Relaxed structures: Ba2Ag2CSe

In Ba2Ag2CSe, every Se atom was replaced by S or Te. Each began in the structure of Ba2Ag2CSe, and the atoms and the lattice relaxed within its symmetry.

Ba2Ag2CTe (P-6m2), held on the lattice of Ba2Ag2CSe, relaxed in PBEsol (VASP):
{"group": "P-6m2", "cell": {"a": 4.355, "c": 8.896}, "sites": [["Ag", "1c", "1/3", "2/3", 0], ["Ag", "1f", "2/3", "1/3", 0.5], ["Ba", "2g", 0, 0, 0.2041], ["C", "1e", "2/3", "1/3", 0], ["Te", "1d", "1/3", "2/3", 0.5]]}
